Crystal record: CaPb2Nb3O9 (P-3m1)

This crystal was modelled from SrNbO3 (Pm-3m) by replacing 33.3% of the Sr by Ca in an ordered pattern, then replacing Sr by Pb.

r2SCAN: meta-GGA DFT (VASP), gave the structure
MACE-MPA-0: machine-learned potential, relaxed for itself

Computing times, on virtual CPUs of a shared AMD EPYC server
Method | k-points | One run
r2SCAN (VASP) | 7×7×5 | not given
r2SCAN (GPAW) | 7×7×5 | 7.2 min on 8 CPUs
mBEEF (VASP) | 7×7×5 | not given
MACE-MPA-0 | n/a | under 1 s on 1 CPU
PBEsol+DMFT (w2dynamics) | 8×8×6 | not given
One run is the wall time to compute the 15-atom cell from scratch, at fixed geometry with those k-points, plus any analysis of its bands, orbitals and charges, which differs between methods. DMFT's k-points and times are for primitive cells, which can have fewer atoms, and one run covers its bands and all the iterations of its loop.

A machine-learned potential finds that this structure, once disturbed, distorts and gains at least 12 meV per atom. The density of states is a broadened average over interpolated bands, and can be 20% or more from the value at the Fermi level itself.

Method | Formation energy (eV/atom) | Volume per atom (Å³) | Density of states within 0.4 eV of E_F (states/eV per atom)
r2SCAN | −2.489 | 13.17 | 0.34
MACE-MPA-0 | −2.324 | 13.67 | n/a

It has no band gap in r2SCAN, and the states at the Fermi level are mainly Nb d. Dynamical mean-field theory (PBEsol+DMFT in w2dynamics; U = 3.1 eV and J = 0.48 eV on Nb d; a static U of 8 eV on O p) describes the paramagnet at 600 K. Such results depend on U and J, and some true Mott insulators stay metals. The paramagnet is a Fermi liquid. It has a mass enhancement of 1.2 and no large unscreened d moment.

At 0 K, MACE-MPA-0 finds it unstable against strain.

The crystal is trigonal (P-3m1). Its primitive cell in POSCAR format:
CaPb2Nb3O9
1.0
4.0513 0 4.0513
0 4.0513 4.0513
-4.0129 -4.0129 4.0129
O Ca Pb Nb
9 1 2 3
Direct
0 0.5 0
0.3279 0.8361 0.3276
0.6721 0.1639 0.6724
0.5 0 0
0.8361 0.3279 0.3276
0.1639 0.6721 0.6724
0.1639 0.1639 0.6724
0.5 0.5 0
0.8361 0.8361 0.3276
0 0 0
0.3333 0.3333 0.3268
0.6667 0.6667 0.6732
0.3333 0.3333 0.8338
0.6667 0.6667 0.1662
0 0 0.5